Computed properties of GaAl4As4P (I-4m2)

GaAl4As4P was modelled from GaAl4As4Sb (I-4m2; itself made from AlAs by substitution) by replacing Sb by P.

VASP relaxed the cell in r2SCAN, with PBE PAW potentials (Al, P, Ga_d, As), a 450 eV cutoff, Gaussian smearing of 0.02 eV. That geometry also served for G0W0@HSE06 (VASP).

Computing times, on virtual CPUs of a shared AMD EPYC server
Method | k-points | One run
r2SCAN (VASP) | 7×7×7 | 3.9 min on 1 CPU
M08-SO (VASP) | 4×4×4 | 12 min on 6 CPUs
HSE06 (VASP) | 4×4×4 | 10 min on 6 CPUs
G0W0@HSE06 (VASP) | 2×2×2 | 6.3 min on 16 CPUs
evGW0@PBEsol (VASP) | 3×3×3 | 8.5 min on 16 CPUs
One run is the wall time to compute the 10-atom cell from scratch, at fixed geometry with those k-points, plus any analysis of its bands, orbitals and charges, which differs between methods.

The G0W0@HSE06 gap is rough, as its basis and k-mesh aren't fully converged. The formation energy's elemental references include orthorhombic P. For the thermal conductivity, force constants were fitted to randomly displaced supercells, with k-meshes of their own, for the phonons' Boltzmann equation with three-phonon, four-phonon and isotope scattering. The crystal is perfect, ordered and at its 0 K volume, and conduction and scattering by electrons are left out. With r2SCAN or PBEsol, half of about 90 measured crystals came within a fifth and nine in ten within a factor of 2, not counting the softest and most anharmonic, for which no value is given. Where no program gave Born charges under r2SCAN, PBEsol's were used, which in eleven tests changed a value by up to 4%. A random alloy can conduct several times less than an ordered one, and tens of times less if its masses differ widely. A learned potential lacks long-range dipole forces, and is typically 10 to 25% from DFT.

data_GaAl4As4P
_symmetry_space_group_name_H-M 'I-4m2'
_symmetry_Int_Tables_number 119
_cell_length_a 3.985
_cell_length_b 3.985
_cell_length_c 28.136
_cell_angle_alpha 90
_cell_angle_beta 90
_cell_angle_gamma 90
loop_
_atom_site_label
_atom_site_fract_x
_atom_site_fract_y
_atom_site_fract_z
Al1 0 0 0.2973
Al2 0 0 0.1013
Ga1 0 0 0.5
As1 0 0.5 0.152
As2 0.5 0 0.0508
P1 0.5 0 0.25

At 0 K, r2SCAN finds no imaginary vibration at the zone centre.

Property | r2SCAN | G0W0@HSE06
Band gap (eV) | 1.72 | 1.91
Formation energy (eV/atom) | −0.615 | n/a
Volume per atom (Å³) | 22.34 | n/a
Mean lattice thermal conductivity at 300 K (W/(m K)) | 38.2 | n/a

In r2SCAN the gap is indirect; the valence edge is mainly As p. The self-consistent evGW0@PBEsol in the program VASP gives a band gap of 1.81 eV. M08-SO typically makes a semiconductor's gap 1.7 eV too wide. The hybrid M08-SO in the program VASP disagrees on the band gap, giving 3.70 eV. PBEsol in the program VASP disagrees on the formation energy, giving −0.433 eV/atom.